Relaxed structures: Au4Cu

One point defect at a time was put into Au4Cu: Au-on-Cu antisite; Au vacancy (next to 12 Au); Au vacancy (next to 8 Au and 4 Cu). The perfect cell has 25 atoms. Its lattice was held, and the atoms relaxed.

A neutral Au-on-Cu antisite in Au4Cu (I4/mmm), 25-atom cell, relaxed in r2SCAN:
{"group": "I4/m", "cell": {"a": 6.445, "c": 19.663}, "sites": [["Au", "2a", 0, 0, 0], ["Au", "4e", 0, 0, 0.1962], ["Au", "4e", 0, 0, 0.415], ["Au", "16i", 0.1004, 0.2982, 0.3024], ["Au", "16i", 0.1058, 0.3072, 0.0924], ["Cu", "8h", 0.1019, 0.3076, 0.5]]}

A neutral Au-on-Cu antisite in Au4Cu (I4/mmm), 25-atom cell, relaxed in PBEsol:
{"group": "I4/m", "cell": {"a": 6.39, "c": 19.456}, "sites": [["Au", "2a", 0, 0, 0], ["Au", "4e", 0, 0, 0.1963], ["Au", "4e", 0, 0, 0.4136], ["Au", "16i", 0.1002, 0.2984, 0.3023], ["Au", "16i", 0.1051, 0.3066, 0.0927], ["Cu", "8h", 0.1014, 0.306, 0.5]]}

A neutral Au vacancy (next to 12 Au) in Au4Cu (I4/mmm), 25-atom cell, relaxed in r2SCAN:
{"group": "I4", "cell": {"a": 6.445, "c": 19.663}, "sites": [["Au", "2a", 0, 0, 0.2109], ["Au", "2a", 0, 0, 0.3895], ["Au", "2a", 0, 0, 0.6023], ["Au", "8c", 0.0984, 0.2971, 0.8906], ["Au", "8c", 0.0984, 0.2961, 0.1009], ["Au", "8c", 0.0997, 0.3002, 0.7113], ["Au", "8c", 0.1074, 0.3041, 0.4964], ["Cu", "2a", 0, 0, 0.8011], ["Cu", "8c", 0.1005, 0.2997, 0.3007]]}

A neutral Au vacancy (next to 12 Au) in Au4Cu (I4/mmm), 25-atom cell, relaxed in PBEsol:
{"group": "I4", "cell": {"a": 6.39, "c": 19.456}, "sites": [["Au", "2a", 0, 0, 0.2103], ["Au", "2a", 0, 0, 0.3904], ["Au", "2a", 0, 0, 0.602], ["Au", "8c", 0.0983, 0.2966, 0.101], ["Au", "8c", 0.0984, 0.2971, 0.8912], ["Au", "8c", 0.1001, 0.3001, 0.7105], ["Au", "8c", 0.1072, 0.3039, 0.4966], ["Cu", "2a", 0, 0, 0.8009], ["Cu", "8c", 0.1004, 0.2998, 0.3007]]}

A neutral Au vacancy (next to 8 Au and 4 Cu) in Au4Cu (I4/mmm), 25-atom cell, relaxed in r2SCAN:
{"group": "I4", "cell": {"a": 6.445, "c": 19.663}, "sites": [["Au", "2a", 0, 0, 0.3866], ["Au", "2a", 0, 0, 0.6039], ["Au", "2a", 0, 0, 0.9971], ["Au", "8c", 0.0988, 0.2952, 0.1067], ["Au", "8c", 0.0999, 0.3007, 0.4972], ["Au", "8c", 0.1006, 0.2999, 0.8872], ["Au", "8c", 0.1048, 0.3041, 0.7119], ["Cu", "2a", 0, 0, 0.7981], ["Cu", "8c", 0.0983, 0.2943, 0.2979]]}

A neutral Au vacancy (next to 8 Au and 4 Cu) in Au4Cu (I4/mmm), 25-atom cell, relaxed in PBEsol:
{"group": "I4", "cell": {"a": 6.39, "c": 19.456}, "sites": [["Au", "2a", 0, 0, 0.3885], ["Au", "2a", 0, 0, 0.604], ["Au", "2a", 0, 0, 0.997], ["Au", "8c", 0.0985, 0.2954, 0.1063], ["Au", "8c", 0.1, 0.3002, 0.8877], ["Au", "8c", 0.1004, 0.3007, 0.4973], ["Au", "8c", 0.1034, 0.3037, 0.7112], ["Cu", "2a", 0, 0, 0.7982], ["Cu", "8c", 0.0978, 0.2921, 0.2978]]}
